Relaxed structures: ZrTiSe4

One point defect at a time was put into ZrTiSe4: Zr-on-Ti antisite; Ti interstitial. The perfect cell has 24 atoms. Its lattice was held, and the atoms relaxed.

A neutral Zr-on-Ti antisite in ZrTiSe4 (P2/m), 24-atom cell, relaxed in PBE+D3(BJ):
{"group": "C2/m", "cell": {"a": 11.86, "b": 14.452, "c": 8.623, "beta": 133.39}, "sites": [["Se", "4i", 0.0247, 0.5, 0.3204], ["Se", "4i", 0.0295, 0, 0.3353], ["Se", "8j", 0.0255, 0.2492, 0.321], ["Se", "8j", 0.2073, 0.3754, 0.1532], ["Se", "8j", 0.2151, 0.1302, 0.1619], ["Ti", "2b", 0, 0.5, 0], ["Ti", "4g", 0, 0.2515, 0], ["Zr", "2a", 0, 0, 0], ["Zr", "8j", 0.2476, 0.3745, 0.4964]]}

A neutral Ti interstitial in ZrTiSe4 (P2/m), 24-atom cell, relaxed in PBE+D3(BJ):
{"group": "C2/m", "cell": {"a": 11.86, "b": 14.452, "c": 8.623, "beta": 133.39}, "sites": [["Se", "4i", 0.2063, 0, 0.1524], ["Se", "4i", 0.2097, 0.5, 0.152], ["Se", "8j", 0.0215, 0.3732, 0.3186], ["Se", "8j", 0.0239, 0.1262, 0.3205], ["Se", "8j", 0.2095, 0.2519, 0.1574], ["Ti", "2d", 0, 0.5, 0.5], ["Ti", "4g", 0, 0.1339, 0], ["Ti", "4g", 0, 0.3789, 0], ["Zr", "4f", 0.25, 0.25, 0.5], ["Zr", "4i", 0.2448, 0, 0.4998]]}
